Relaxed structures from a DFT study of interstitial Zn in GaSb (F-43m)

They can include metastable forms and reference structures, such as a clean host or a free molecule. Learned potentials proposed many of the starting structures, and made any amorphous part.

A periodic cell (Ga27Sb27Zn, charge +2), relaxed in r2SCAN+rVV10:
55
Lattice="9.157 0 -9.157 0 9.157 -9.157 9.157 9.157 0" pbc="T T T"
Sb 10.701 10.605 -16.859
Sb 13.703 13.732 -16.813
Sb 16.839 16.71 -16.849
Ga 12.187 9.137 -15.251
Ga 15.203 12.249 -15.228
Sb 10.542 13.685 -13.803
Sb 13.786 16.882 -13.798
Sb 10.678 7.608 -13.733
Sb 7.625 10.671 -13.73
Sb 13.69 10.687 -13.728
Sb 16.797 13.72 -13.726
Zn 12.962 14.472 -12.991
Ga 6.226 6.146 -12.162
Ga 9.159 9.137 -12.234
Ga 15.219 9.144 -12.224
Ga 12.125 12.1 -12.143
Sb 10.683 4.554 -10.703
Sb 13.713 7.614 -10.701
Sb 16.833 10.6 -10.732
Sb 4.586 10.687 -10.7
Sb 7.606 13.73 -10.7
Sb 10.727 16.726 -10.742
Sb 7.652 7.697 -10.607
Sb 10.589 10.654 -10.613
Sb 13.782 13.673 -10.568
Ga 9.162 6.056 -9.185
Ga 12.215 9.143 -9.18
Ga 9.193 18.227 -9.22
Ga 6.233 2.91 -9.122
Ga 3.045 6.106 -9.125
Ga 6.068 9.196 -9.117
Ga 9.097 12.247 -9.118
Sb 10.586 7.698 -7.68
Sb 7.617 4.596 -7.635
Sb 4.571 7.635 -7.618
Sb 7.572 10.732 -7.595
Sb 13.722 10.663 -7.641
Sb 10.691 13.713 -7.622
Ga 6.231 0.014 -6.239
Ga 9.104 2.912 -6.247
Ga 12.144 6.166 -6.245
Ga 3.066 3.048 -6.103
Ga 6.078 6.101 -6.1
Ga 9.099 9.201 -6.093
Ga 9.173 15.234 -6.095
Sb 4.569 4.576 -4.583
Sb 7.596 7.641 -4.599
Sb 10.689 10.678 -4.603
Ga 3.05 0.017 -3.06
Ga 6.091 3.058 -3.071
Ga 3.042 6.087 -3.059
Ga 9.101 6.12 -3.064
Ga 9.171 12.182 -3.062
Ga 3.042 3.034 -0.026
Ga 6.075 6.094 -0.028

A periodic cell (Ga27Sb27Zn), relaxed in r2SCAN+rVV10:
55
Lattice="9.157 0 -9.157 0 9.157 -9.157 9.157 9.157 0" pbc="T T T"
Sb 10.68 10.685 -16.793
Sb 13.753 13.728 -16.818
Sb 16.793 16.784 -16.793
Sb 16.811 13.732 -13.753
Sb 10.683 7.638 -13.73
Sb 7.63 10.677 -13.736
Sb 13.734 10.667 -13.732
Sb 10.658 13.728 -13.722
Zn 13.721 13.698 -13.727
Sb 13.73 16.818 -13.745
Ga 6.115 6.107 -12.197
Ga 9.152 9.157 -12.207
Ga 12.167 12.154 -12.164
Sb 10.681 4.588 -10.679
Sb 7.627 7.64 -10.691
Sb 13.731 7.637 -10.684
Sb 4.584 10.677 -10.684
Sb 16.789 10.692 -10.684
Sb 7.626 13.735 -10.692
Sb 13.716 13.733 -10.651
Sb 10.682 16.785 -10.682
Sb 10.633 10.655 -10.628
Ga 6.105 3.052 -9.151
Ga 9.159 6.12 -9.157
Ga 6.114 9.158 -9.162
Ga 9.155 12.224 -9.152
Ga 3.043 6.116 -9.133
Ga 12.21 9.157 -9.15
Sb 7.684 10.657 -7.668
Sb 7.637 4.589 -7.635
Sb 4.588 7.643 -7.63
Sb 10.687 7.65 -7.628
Sb 13.738 10.681 -7.63
Sb 10.691 13.737 -7.621
Ga 6.113 0.007 -6.116
Ga 3.059 3.048 -6.101
Ga 9.15 3.047 -6.108
Ga 0.019 6.11 -6.113
Ga 6.106 6.106 -6.105
Ga 12.194 6.099 -6.13
Ga 3.046 9.154 -6.111
Ga 9.168 9.156 -6.104
Ga 6.139 12.158 -6.143
Sb 4.58 4.58 -4.579
Sb 7.632 7.637 -4.583
Sb 10.686 10.682 -4.577
Ga 6.102 3.047 -3.057
Ga 0.007 3.052 -3.055
Ga 3.053 6.106 -3.054
Ga 3.045 0.007 -3.049
Ga 9.14 6.112 -3.046
Ga 6.112 9.151 -3.045
Ga 3.052 3.047 -0.009
Ga 6.116 6.113 -0.022
Ga 9.155 9.16 -0.005

A periodic cell (Ga27Sb27Zn, charge +1, atomic moments summing to 0.6 μB), relaxed in r2SCAN+rVV10:
55
Lattice="9.157 0 -9.157 0 9.157 -9.157 9.157 9.157 0" pbc="T T T"
Sb 10.66 10.669 -16.804
Sb 13.705 13.742 -16.833
Sb 16.775 16.774 -16.796
Ga 12.178 9.152 -15.275
Ga 15.239 12.204 -15.266
Sb 10.667 7.638 -13.728
Sb 7.607 10.689 -13.74
Sb 13.686 10.666 -13.703
Sb 10.658 13.719 -13.738
Zn 13.661 13.732 -13.683
Sb 16.807 13.742 -13.729
Sb 13.715 16.807 -13.746
Ga 6.135 6.143 -12.172
Ga 12.196 6.109 -12.216
Ga 15.258 9.149 -12.195
Ga 9.128 9.16 -12.229
Ga 12.103 12.127 -12.117
Sb 10.668 4.591 -10.688
Sb 13.709 7.638 -10.687
Sb 4.562 10.685 -10.697
Sb 16.784 10.672 -10.68
Sb 7.609 13.736 -10.702
Sb 13.713 13.718 -10.664
Sb 10.668 16.776 -10.685
Sb 7.63 7.674 -10.645
Sb 10.577 10.641 -10.597
Ga 9.139 6.094 -9.159
Ga 6.117 3.031 -9.148
Ga 6.063 9.177 -9.143
Ga 12.211 9.165 -9.148
Ga 9.101 12.246 -9.12
Ga 12.185 15.271 -9.148
Sb 10.617 7.687 -7.655
Sb 7.614 4.589 -7.627
Sb 4.562 7.631 -7.628
Sb 7.608 10.682 -7.627
Sb 13.72 10.691 -7.623
Sb 10.68 13.735 -7.625
Ga 12.146 6.149 -6.176
Ga 9.135 3.029 -6.134
Ga 3.041 3.058 -6.096
Ga 0.006 6.118 -6.116
Ga 6.086 6.111 -6.101
Ga 9.121 9.182 -6.078
Ga 15.266 9.157 -6.128
Sb 4.563 4.587 -4.581
Sb 7.614 7.628 -4.575
Sb 10.679 10.686 -4.576
Ga 6.08 3.057 -3.062
Ga 9.139 6.111 -3.049
Ga 12.179 9.155 -3.04
Ga 9.156 12.192 -3.037
Ga 3.014 3.032 -0.022
Ga 6.098 6.118 -0.029
Ga 9.142 9.136 -0.007

A periodic cell (Ga27Sb27Zn, charge +2), relaxed in r2SCAN+rVV10:
55
Lattice="9.157 0 -9.157 0 9.157 -9.157 9.157 9.157 0" pbc="T T T"
Ga 9.163 9.185 -18.276
Ga 12.22 12.241 -18.273
Ga 15.273 15.28 -18.29
Sb 10.69 10.706 -16.762
Sb 13.745 13.764 -16.768
Sb 16.795 16.812 -16.784
Ga 9.14 6.122 -15.259
Ga 12.232 15.287 -15.252
Ga 15.256 12.235 -15.249
Ga 12.102 9.196 -15.121
Ga 9.19 12.121 -15.122
Sb 10.637 7.596 -13.668
Sb 7.601 10.654 -13.662
Sb 13.751 10.699 -13.713
Sb 10.691 13.779 -13.723
Sb 16.785 13.753 -13.735
Sb 13.735 16.83 -13.738
Ga 6.118 6.148 -12.238
Ga 12.23 6.124 -12.167
Ga 9.116 9.116 -12.154
Ga 15.255 9.169 -12.178
Ga 12.094 12.112 -12.231
Ga 9.172 15.251 -12.162
Ga 6.117 12.219 -12.149
Sb 13.696 13.717 -10.796
Sb 10.704 4.6 -10.653
Sb 13.754 7.647 -10.656
Sb 16.871 10.689 -10.743
Sb 10.672 16.891 -10.732
Sb 7.594 7.614 -10.627
Sb 10.635 10.645 -10.642
Sb 4.575 10.713 -10.636
Sb 7.637 13.758 -10.649
Ga 15.333 12.117 -9.214
Ga 12.098 15.353 -9.178
Ga 9.195 6.143 -9.143
Ga 6.127 9.202 -9.132
Ga 12.225 9.164 -9.145
Ga 9.149 12.218 -9.142
Zn 5.246 5.27 -8.306
Sb 7.742 4.562 -7.57
Sb 10.706 7.659 -7.605
Sb 7.638 10.716 -7.593
Sb 13.758 10.704 -7.64
Sb 10.669 13.764 -7.63
Sb 4.565 7.753 -7.539
Ga 6.12 0.015 -6.106
Ga 3.107 3.123 -6.13
Ga 9.22 9.225 -6.1
Ga 6.182 6.174 -5.935
Sb 10.741 10.768 -4.602
Sb 4.605 4.598 -4.526
Sb 7.731 7.725 -4.514
Ga 3.091 0.078 -3.076
Ga 0.054 3.12 -3.08

A periodic cell (Ga27Sb27Zn, charge +2), relaxed in r2SCAN+rVV10:
55
Lattice="9.157 0 -9.157 0 9.157 -9.157 9.157 9.157 0" pbc="T T T"
Sb 16.809 16.866 -16.852
Sb 10.669 10.678 -16.8
Sb 13.635 13.659 -16.83
Zn 16.218 14.274 -16.266
Ga 15.154 12.062 -15.147
Sb 7.629 10.675 -13.768
Sb 10.663 13.722 -13.761
Sb 13.75 16.742 -13.784
Sb 16.809 13.687 -13.678
Sb 10.705 7.701 -13.649
Sb 13.606 10.621 -13.629
Ga 12.218 18.245 -12.264
Ga 6.093 6.118 -12.207
Ga 9.113 9.203 -12.165
Ga 12.127 12.244 -12.15
Sb 10.656 4.584 -10.688
Sb 7.616 7.629 -10.678
Sb 13.621 7.699 -10.734
Sb 4.581 10.614 -10.749
Sb 16.767 10.683 -10.704
Sb 7.583 13.727 -10.738
Sb 13.74 13.728 -10.696
Sb 10.704 16.725 -10.743
Sb 10.594 10.742 -10.621
Ga 9.125 6.099 -9.156
Ga 6.077 9.141 -9.159
Ga 15.259 12.215 -9.166
Ga 12.223 15.254 -9.172
Ga 12.133 9.198 -9.14
Ga 9.062 12.271 -9.098
Sb 13.736 10.678 -7.662
Sb 7.614 4.572 -7.64
Sb 4.568 7.616 -7.633
Sb 10.652 7.62 -7.643
Sb 7.566 10.675 -7.597
Sb 10.705 13.734 -7.63
Ga 9.139 3.053 -6.13
Ga 6.084 6.085 -6.121
Ga 12.174 6.103 -6.119
Ga 0.128 6.177 -6.082
Ga 3.033 9.139 -6.141
Ga 9.121 9.13 -6.115
Ga 15.234 9.165 -6.112
Ga 12.214 12.176 -6.119
Sb 4.567 4.556 -4.607
Sb 7.598 7.609 -4.6
Sb 10.707 10.615 -4.627
Ga 6.074 3.015 -3.099
Ga 3.044 6.045 -3.074
Ga 9.129 6.09 -3.093
Ga 6.113 9.135 -3.06
Ga 9.247 12.105 -3.051
Ga 6.023 6.156 -0.153
Ga 3.016 2.947 -0.121
Ga 9.24 9.172 -0.121

A periodic cell (Ga27Sb27Zn, charge +1, atomic moments summing to 0.6 μB), relaxed in r2SCAN+rVV10:
55
Lattice="9.157 0 -9.157 0 9.157 -9.157 9.157 9.157 0" pbc="T T T"
Ga 12.149 12.144 -18.253
Ga 15.225 15.243 -18.257
Ga 18.269 18.28 -18.291
Sb 10.629 10.623 -16.746
Sb 13.689 13.702 -16.721
Sb 16.756 16.765 -16.75
Ga 9.15 12.196 -15.253
Ga 12.194 9.134 -15.23
Ga 15.231 12.169 -15.2
Ga 12.149 15.232 -15.202
Ga 18.274 15.218 -15.236
Sb 7.672 10.594 -13.785
Sb 10.629 7.628 -13.736
Sb 13.693 10.659 -13.687
Sb 10.637 13.704 -13.684
Sb 16.742 13.728 -13.698
Sb 13.697 16.754 -13.702
Ga 6.173 12.086 -12.262
Ga 12.134 6.122 -12.192
Ga 9.138 9.116 -12.158
Ga 15.235 9.138 -12.178
Ga 12.177 12.187 -12.164
Ga 18.26 12.176 -12.183
Ga 9.123 15.242 -12.18
Ga 15.222 15.24 -12.161
Ga 12.153 18.273 -12.191
Sb 4.564 10.614 -10.662
Sb 10.646 10.663 -10.651
Sb 7.612 13.695 -10.654
Sb 10.606 4.559 -10.644
Sb 7.6 7.605 -10.642
Sb 13.693 7.639 -10.642
Sb 16.747 10.664 -10.644
Sb 13.698 13.715 -10.643
Sb 10.644 16.762 -10.645
Ga 9.103 6.091 -9.087
Ga 6.105 9.122 -9.087
Ga 12.151 9.14 -9.107
Ga 9.129 12.165 -9.106
Ga 15.222 12.185 -9.122
Ga 12.181 15.24 -9.126
Sb 7.584 4.549 -7.592
Sb 4.545 7.605 -7.596
Sb 10.646 7.608 -7.583
Sb 7.603 10.665 -7.573
Sb 13.694 10.661 -7.599
Sb 10.652 13.717 -7.603
Ga 6.086 6.09 -6.072
Ga 9.121 9.122 -6.061
Ga 15.201 9.11 -6.09
Ga 12.145 12.156 -6.076
Sb 4.544 4.535 -4.57
Sb 7.592 7.609 -4.536
Sb 10.632 10.656 -4.536
Zn 4.535 4.381 -1.633

A periodic cell (Ga64Sb64Zn, charge +1, atomic moments summing to 0.6 μB), relaxed in r2SCAN+rVV10:
129
Lattice="-12.2093 0 12.2093 0 12.2093 12.2093 -12.2093 12.2093 0" pbc="T T T"
Ga -6.082 6.073 0.012
Ga -9.173 9.166 0.014
Ga -0.007 3.033 3.037
Ga -9.155 6.102 3.059
Ga -3.053 6.094 3.05
Ga -6.107 9.15 3.059
Ga -9.162 12.203 3.052
Sb -4.579 4.574 4.577
Sb -7.631 7.628 4.582
Sb -10.685 10.678 4.577
Sb -13.736 13.73 4.575
Ga -6.083 0.01 6.079
Ga -9.153 3.054 6.103
Ga -12.201 6.103 6.102
Ga -6.104 6.1 6.102
Ga -0.014 6.073 6.079
Ga -3.061 9.15 6.105
Ga -15.239 9.167 6.084
Ga -9.157 9.153 6.102
Ga -12.209 12.204 6.099
Ga -6.107 12.199 6.106
Ga -9.178 15.238 6.086
Ga -15.26 15.255 6.099
Sb -7.63 4.581 7.628
Sb -10.678 7.628 7.628
Sb -4.584 7.628 7.628
Sb -13.73 10.679 7.63
Sb -7.631 10.676 7.629
Sb -16.787 13.737 7.631
Sb -10.686 13.725 7.636
Sb -13.742 16.784 7.635
Ga -6.106 3.053 9.149
Ga -12.201 9.151 9.15
Ga -15.253 12.21 9.142
Ga -12.23 15.237 9.146
Ga -9.171 0.011 9.167
Ga -15.239 6.08 9.172
Ga -9.156 6.1 9.153
Ga -3.061 6.101 9.152
Ga -18.264 9.192 9.192
Ga -6.105 9.152 9.154
Ga -0.015 9.164 9.169
Ga -9.156 12.196 9.153
Ga -3.053 12.202 9.159
Ga -6.089 15.238 9.174
Ga -9.231 18.229 9.23
Sb -10.681 4.575 10.678
Sb -13.727 7.634 10.679
Sb -7.63 7.627 10.675
Sb -16.759 10.721 10.721
Sb -10.686 10.681 10.681
Sb -4.579 10.678 10.681
Sb -19.834 13.738 10.678
Sb -13.744 13.727 10.683
Sb -7.638 13.725 10.683
Sb -10.755 16.733 10.747
Sb -16.789 16.783 10.679
Sb -13.739 19.828 10.679
Ga -9.16 3.044 12.202
Ga -12.208 6.094 12.203
Ga -6.105 6.101 12.197
Ga -15.251 9.141 12.214
Ga -9.155 9.15 12.195
Ga -3.048 9.153 12.202
Ga -18.325 12.222 12.225
Ga -12.207 12.206 12.205
Ga -6.1 12.204 12.205
Ga -9.148 15.241 12.223
Ga -3.041 15.244 12.212
Ga -15.266 15.259 12.206
Ga -12.245 18.314 12.242
Ga -12.21 24.412 12.207
Sb -13.734 4.575 13.732
Sb -16.789 7.632 13.737
Sb -10.682 7.632 13.722
Sb -19.836 10.679 13.74
Sb -13.737 10.685 13.73
Sb -7.634 10.678 13.723
Sb -22.89 13.728 13.728
Sb -16.783 13.739 13.738
Sb -10.685 13.731 13.738
Sb -4.578 13.73 13.733
Sb -19.835 16.781 13.721
Sb -7.638 16.784 13.74
Sb -16.784 19.834 13.72
Sb -10.682 19.829 13.738
Sb -13.733 22.887 13.731
Sb -13.758 16.779 13.754
Ga -9.175 6.077 15.232
Ga -12.223 9.138 15.241
Ga -6.085 9.166 15.232
Ga -9.145 12.211 15.246
Ga -15.265 12.205 15.261
Ga -3.046 12.204 15.252
Ga -18.322 15.252 15.254
Ga -12.209 15.261 15.263
Ga -6.101 15.255 15.258
Ga -15.267 18.321 15.264
Ga -12.206 21.363 15.257
Sb -10.733 10.723 16.746
Sb -19.848 19.842 16.738
Sb -13.739 7.633 16.787
Sb -16.788 10.682 16.786
Sb -19.836 13.728 16.786
Sb -13.743 13.741 16.781
Sb -7.636 13.737 16.784
Sb -22.898 16.773 16.771
Sb -16.774 16.765 16.768
Sb -10.682 16.784 16.786
Sb -13.727 19.836 16.784
Sb -16.782 22.888 16.777
Ga -9.202 9.198 18.248
Ga -12.23 12.224 18.321
Ga -15.259 15.255 18.32
Ga -18.299 18.299 18.292
Sb -13.741 10.679 19.833
Sb -16.787 13.728 19.835
Sb -10.682 13.739 19.831
Sb -19.852 16.753 19.849
Sb -13.726 16.784 19.833
Sb -22.917 19.827 19.838
Sb -16.747 19.839 19.842
Sb -19.839 22.918 19.83
Zn -19.888 19.831 19.882
Ga -12.207 15.255 21.365
Sb -13.731 13.729 22.888
Sb -16.775 16.773 22.895
Sb -19.844 19.825 22.918
Sb -22.891 22.89 22.888

A periodic cell (Ga64Sb64Zn, charge +2), relaxed in r2SCAN+rVV10:
129
Lattice="-12.2093 0 12.2093 0 12.2093 12.2093 -12.2093 12.2093 0" pbc="T T T"
Ga -5.98 5.982 0.049
Ga -9.175 9.18 0.042
Ga -6.085 3.042 3.044
Ga 0 3.018 3.019
Ga -3.046 6.081 3.044
Ga -9.146 6.106 3.061
Ga -6.107 9.147 3.062
Ga -12.208 9.162 3.063
Ga -9.164 12.21 3.065
Sb -4.576 4.574 4.574
Sb -7.629 7.628 4.585
Sb -10.681 10.68 4.586
Sb -13.726 13.724 4.568
Ga -5.98 0.049 5.979
Ga -0.052 5.983 5.978
Ga -3.045 3.043 6.083
Ga -9.148 3.061 6.106
Ga -12.197 6.102 6.102
Ga -6.101 6.101 6.1
Ga -3.064 9.148 6.104
Ga -15.235 9.153 6.104
Ga -9.156 9.155 6.108
Ga -12.207 12.206 6.103
Ga -6.102 12.199 6.102
Ga -9.158 15.237 6.104
Sb -7.629 4.585 7.628
Sb -10.68 7.627 7.627
Sb -4.586 7.629 7.628
Sb -13.726 10.678 7.632
Sb -7.628 10.681 7.626
Sb -16.777 13.74 7.635
Sb -10.681 13.726 7.632
Sb -13.742 16.776 7.634
Ga -6.107 3.063 9.146
Ga -3.062 6.107 9.145
Ga -15.242 12.214 9.145
Ga -12.214 15.243 9.145
Ga -9.173 0.04 9.174
Ga -12.207 3.06 9.16
Ga -15.235 6.102 9.154
Ga -9.156 6.108 9.155
Ga -18.187 9.201 9.201
Ga -12.199 9.153 9.154
Ga -6.11 9.155 9.154
Ga -0.043 9.182 9.174
Ga -9.155 12.198 9.154
Ga -3.067 12.209 9.162
Ga -6.107 15.238 9.154
Ga -9.204 18.195 9.201
Sb -10.681 4.584 10.679
Sb -13.727 7.632 10.679
Sb -7.628 7.627 10.679
Sb -16.756 10.748 10.746
Sb -10.683 10.681 10.681
Sb -4.587 10.679 10.679
Sb -13.737 13.736 10.69
Sb -7.634 13.727 10.679
Sb -19.832 13.752 10.685
Sb -16.785 16.784 10.675
Sb -10.748 16.76 10.746
Sb -13.755 19.837 10.682
Ga -9.162 3.062 12.206
Ga -12.208 6.101 12.205
Ga -6.103 6.102 12.196
Ga -15.243 9.145 12.213
Ga -9.156 9.153 12.197
Ga -3.065 9.162 12.207
Ga -18.334 12.248 12.247
Ga -12.205 12.205 12.204
Ga -6.104 12.206 12.205
Ga -9.146 15.244 12.213
Ga -3.021 15.226 12.209
Ga -15.264 15.268 12.208
Ga -12.247 18.343 12.244
Sb -13.726 4.568 13.725
Sb -16.775 7.635 13.741
Sb -10.681 7.632 13.725
Sb -13.736 10.689 13.734
Sb -7.634 10.679 13.724
Sb -22.877 13.715 13.713
Sb -10.69 13.736 13.735
Sb -4.57 13.723 13.725
Sb -19.832 16.787 13.726
Sb -13.753 16.79 13.75
Sb -7.634 16.776 13.74
Sb -16.788 19.83 13.726
Sb -13.716 22.875 13.715
Sb -19.833 10.69 13.755
Sb -16.782 13.755 13.753
Sb -10.685 19.835 13.753
Ga -9.157 6.104 15.234
Ga -12.214 9.145 15.24
Ga -6.106 9.154 15.233
Ga -9.146 12.214 15.24
Ga -15.231 24.414 15.23
Ga -15.265 12.209 15.263
Ga -18.322 15.274 15.273
Ga -12.209 15.27 15.26
Ga -15.275 18.323 15.273
Sb -22.857 16.737 16.735
Sb -16.737 22.851 16.736
Sb -13.744 7.636 16.772
Sb -16.785 10.676 16.782
Sb -10.748 10.748 16.754
Sb -19.832 13.728 16.788
Sb -7.636 13.74 16.776
Sb -13.754 13.757 16.779
Sb -16.8 16.8 16.797
Sb -10.676 16.784 16.783
Sb -19.837 19.836 16.77
Sb -13.726 19.83 16.786
Ga -9.2 9.206 18.185
Ga -12.25 12.248 18.33
Ga -15.274 15.275 18.319
Ga -18.325 18.325 18.322
Sb -13.757 10.69 19.83
Sb -16.788 13.73 19.83
Sb -10.686 13.749 19.831
Sb -19.838 16.776 19.834
Sb -13.726 16.785 19.83
Sb -23.014 19.806 19.796
Sb -16.772 19.834 19.834
Sb -19.797 23.007 19.798
Zn -20.606 20.599 20.602
Sb -13.716 13.714 22.876
Sb -16.736 16.735 22.855
Sb -22.874 22.876 22.873
Sb -19.799 19.803 23.012
Ga -24.406 24.404 24.404

A periodic cell (Ga64Sb64Zn), relaxed in r2SCAN+rVV10:
129
Lattice="-12.2093 0 12.2093 0 12.2093 12.2093 -12.2093 12.2093 0" pbc="T T T"
Ga 0 0.001 0
Ga -3.052 3.053 0.001
Ga -6.097 6.095 0.015
Ga -9.167 9.166 0.019
Ga -3.054 0 3.053
Ga -6.103 3.051 3.051
Ga -0.003 3.053 3.05
Ga -9.155 6.103 3.054
Ga -12.208 9.159 3.054
Ga -6.104 9.153 3.052
Ga -9.158 12.21 3.051
Sb -4.578 4.582 4.573
Sb -7.629 7.63 4.579
Sb -10.68 10.685 4.582
Sb -13.734 13.734 4.577
Ga -6.097 0.014 6.095
Ga -9.157 3.05 6.105
Ga -3.054 3.051 6.099
Ga -12.208 6.105 6.109
Ga -6.104 6.102 6.103
Ga -0.017 6.094 6.095
Ga -15.245 9.165 6.098
Ga -9.156 9.155 6.106
Ga -3.053 9.153 6.103
Ga -12.211 12.21 6.106
Ga -6.106 12.205 6.105
Ga -9.169 15.246 6.095
Sb -7.632 4.578 7.63
Sb -10.681 7.63 7.633
Sb -4.58 7.63 7.628
Sb -13.731 10.685 7.634
Sb -7.631 10.681 7.631
Sb -16.783 13.737 7.629
Sb -10.684 13.731 7.632
Sb -13.74 16.782 7.627
Ga -9.168 0.014 9.165
Ga -6.106 3.05 9.155
Ga -12.21 3.051 9.159
Ga -15.246 6.096 9.166
Ga -9.159 6.101 9.158
Ga -3.054 6.104 9.154
Ga -18.298 9.173 9.176
Ga -12.21 9.153 9.158
Ga -6.106 9.155 9.156
Ga -0.019 9.166 9.165
Ga -15.261 12.209 9.159
Ga -9.158 12.205 9.157
Ga -3.052 12.211 9.157
Ga -12.224 15.245 9.155
Ga -6.095 15.245 9.169
Ga -9.197 18.269 9.195
Sb -10.688 4.582 10.685
Sb -13.733 7.629 10.685
Sb -7.635 7.631 10.681
Sb -16.762 10.695 10.709
Sb -10.682 10.678 10.681
Sb -4.584 10.687 10.679
Sb -19.842 13.737 10.687
Sb -13.738 13.726 10.683
Sb -7.633 13.73 10.682
Sb -10.717 16.739 10.719
Sb -16.79 16.788 10.682
Sb -13.74 19.837 10.687
Ga -9.162 3.052 12.207
Ga -12.214 6.105 12.212
Ga -6.109 6.105 12.207
Ga -15.254 9.153 12.218
Ga -9.159 9.153 12.21
Ga -3.055 9.16 12.207
Ga -18.313 12.209 12.209
Ga -12.209 12.202 12.209
Ga -6.106 12.212 12.211
Ga -9.156 15.244 12.224
Ga -15.265 15.257 12.207
Ga -12.217 18.309 12.216
Sb -13.737 4.578 13.734
Sb -16.786 7.628 13.738
Sb -10.687 7.628 13.731
Sb -19.836 10.686 13.74
Sb -13.736 10.68 13.735
Sb -7.634 10.685 13.729
Sb -22.894 13.735 13.736
Sb -16.789 13.726 13.733
Sb -10.685 13.726 13.738
Sb -4.577 13.735 13.733
Sb -19.843 16.784 13.731
Sb -13.735 16.784 13.735
Sb -7.629 16.784 13.738
Sb -16.784 19.837 13.73
Sb -10.688 19.835 13.739
Sb -13.736 22.893 13.736
Ga -9.168 6.095 15.245
Ga -6.098 9.166 15.243
Ga -18.318 15.245 15.247
Ga -15.26 6.105 15.259
Ga -12.219 9.152 15.252
Ga -15.262 12.202 15.262
Ga -9.159 12.21 15.258
Ga -12.207 15.257 15.265
Ga -15.253 18.311 15.253
Sb -13.739 7.628 16.784
Sb -16.79 10.679 16.789
Sb -10.711 10.699 16.758
Sb -19.84 13.73 16.788
Sb -13.732 13.725 16.788
Sb -7.631 13.737 16.782
Sb -16.75 16.739 16.751
Sb -22.896 16.785 16.785
Sb -10.683 16.788 16.789
Sb -19.836 19.833 16.751
Sb -13.731 19.837 16.784
Sb -16.787 22.889 16.787
Ga -9.18 9.173 18.291
Ga -12.211 12.209 18.312
Ga -15.246 15.244 18.317
Ga -18.274 18.271 18.272
Sb -13.742 10.686 19.836
Sb -16.788 13.73 19.839
Sb -10.689 13.737 19.839
Sb -19.839 16.752 19.839
Sb -13.732 16.784 19.841
Sb -22.929 19.833 19.843
Zn -19.848 19.811 19.842
Sb -16.755 19.833 19.835
Sb -19.842 22.927 19.838
Sb -13.737 13.735 22.894
Sb -16.786 16.787 22.894
Sb -19.847 19.833 22.927
Sb -22.894 22.89 22.894
